Relaxed structures: Mn8Si

One point defect at a time was put into Mn8Si: Mn vacancy (next to 10 Mn and 2 Si); Mn vacancy (next to 11 Mn and 1 Si); Si-on-Mn antisite (next to 11 Mn and 1 Si). The perfect cell has 27 atoms. Its lattice was held, and the atoms relaxed.

A neutral Mn vacancy (next to 10 Mn and 2 Si) in Mn8Si (I4/mmm), 27-atom cell, spin-polarized, relaxed in r2SCAN (doubtful):
{"group": "Fmm2", "cell": {"a": 10.447, "b": 10.464, "c": 10.447}, "sites": [["Mn", "4a", 0, 0, 0.6678], ["Mn", "8c", 0, 0.1644, 0.1651], ["Mn", "8c", 0, 0.165, 0.835], ["Mn", "8d", 0.1527, 0, 0.4933], ["Mn", "8d", 0.1639, 0, 0.1678], ["Mn", "8d", 0.167, 0, 0.836], ["Mn", "16e", 0.1551, 0.1593, 0.3329], ["Mn", "16e", 0.1683, 0.1652, 0.6697], ["Mn", "16e", 0.1688, 0.1653, 0.9954], ["Si", "4a", 0, 0, 0.0023], ["Si", "8c", 0, 0.1714, 0.5079]]}

A neutral Mn vacancy (next to 10 Mn and 2 Si) in Mn8Si (I4/mmm), 27-atom cell, spin-polarized, relaxed in PBEsol (doubtful):
{"group": "Fmm2", "cell": {"a": 10.416, "b": 10.441, "c": 10.416}, "sites": [["Mn", "4a", 0, 0, 0.6696], ["Mn", "8c", 0, 0.1682, 0.8265], ["Mn", "8c", 0, 0.1715, 0.1664], ["Mn", "8d", 0.1561, 0, 0.1766], ["Mn", "8d", 0.1736, 0, 0.83], ["Mn", "8d", 0.1806, 0, 0.5073], ["Mn", "16e", 0.1689, 0.1689, 0.0014], ["Mn", "16e", 0.1713, 0.1709, 0.3306], ["Mn", "16e", 0.1722, 0.1627, 0.669], ["Si", "4a", 0, 0, 0.9947], ["Si", "8c", 0, 0.1577, 0.495]]}

A neutral Mn vacancy (next to 11 Mn and 1 Si) in Mn8Si (I4/mmm), 27-atom cell, spin-polarized, relaxed in r2SCAN (doubtful):
{"group": "Imm2", "cell": {"a": 7.387, "b": 10.464, "c": 7.387}, "sites": [["Mn", "2a", 0, 0, 0.3534], ["Mn", "4c", 0.1686, 0.5, 0.5058], ["Mn", "4c", 0.1712, 0.5, 0.8302], ["Mn", "4c", 0.1797, 0.5, 0.1583], ["Mn", "4d", 0, 0.3339, 0.6708], ["Mn", "4d", 0, 0.3422, 0.3274], ["Mn", "8e", 0.1601, 0.1527, 0.8304], ["Mn", "8e", 0.1647, 0.1677, 0.1681], ["Mn", "8e", 0.1687, 0.17, 0.4998], ["Si", "2a", 0, 0, 0.0205], ["Si", "4d", 0, 0.3286, 0.9944]]}

A neutral Mn vacancy (next to 11 Mn and 1 Si) in Mn8Si (I4/mmm), 27-atom cell, spin-polarized, relaxed in PBEsol (doubtful):
{"group": "Imm2", "cell": {"a": 7.365, "b": 10.441, "c": 7.365}, "sites": [["Mn", "2a", 0, 0, 0.3301], ["Mn", "4c", 0.1616, 0.5, 0.4968], ["Mn", "4c", 0.1664, 0.5, 0.8235], ["Mn", "4c", 0.1697, 0.5, 0.1734], ["Mn", "4d", 0, 0.3303, 0.3459], ["Mn", "4d", 0, 0.3328, 0.6558], ["Mn", "8e", 0.1588, 0.1547, 0.505], ["Mn", "8e", 0.1725, 0.1704, 0.8323], ["Mn", "8e", 0.1751, 0.1655, 0.1692], ["Si", "2a", 0, 0, 0.9916], ["Si", "4d", 0, 0.3352, 0.0009]]}

A neutral Si-on-Mn antisite (next to 11 Mn and 1 Si) in Mn8Si (I4/mmm), 27-atom cell, spin-polarized, relaxed in r2SCAN (doubtful):
{"group": "Imm2", "cell": {"a": 7.387, "b": 10.464, "c": 7.387}, "sites": [["Mn", "2a", 0, 0, 0.3356], ["Mn", "4c", 0.1639, 0.5, 0.1662], ["Mn", "4c", 0.1655, 0.5, 0.4979], ["Mn", "4c", 0.1678, 0.5, 0.8341], ["Mn", "4d", 0, 0.3304, 0.6626], ["Mn", "4d", 0, 0.336, 0.3338], ["Mn", "8e", 0.1677, 0.1647, 0.834], ["Mn", "8e", 0.1687, 0.1667, 0.5013], ["Mn", "8e", 0.1695, 0.1644, 0.1664], ["Si", "2a", 0, 0, 0.0035], ["Si", "2a", 0, 0, 0.6604], ["Si", "4d", 0, 0.3319, 0.0021]]}

A neutral Si-on-Mn antisite (next to 11 Mn and 1 Si) in Mn8Si (I4/mmm), 27-atom cell, spin-polarized, relaxed in PBEsol (doubtful):
{"group": "Imm2", "cell": {"a": 7.365, "b": 10.441, "c": 7.365}, "sites": [["Mn", "2a", 0, 0, 0.3371], ["Mn", "4c", 0.1591, 0.5, 0.5017], ["Mn", "4c", 0.165, 0.5, 0.1691], ["Mn", "4c", 0.1711, 0.5, 0.8273], ["Mn", "4d", 0, 0.3344, 0.3399], ["Mn", "4d", 0, 0.3351, 0.6587], ["Mn", "8e", 0.1629, 0.1704, 0.4975], ["Mn", "8e", 0.173, 0.1664, 0.8322], ["Mn", "8e", 0.1732, 0.1669, 0.1705], ["Si", "2a", 0, 0, 0.0103], ["Si", "2a", 0, 0, 0.6621], ["Si", "4d", 0, 0.3327, 0.9983]]}
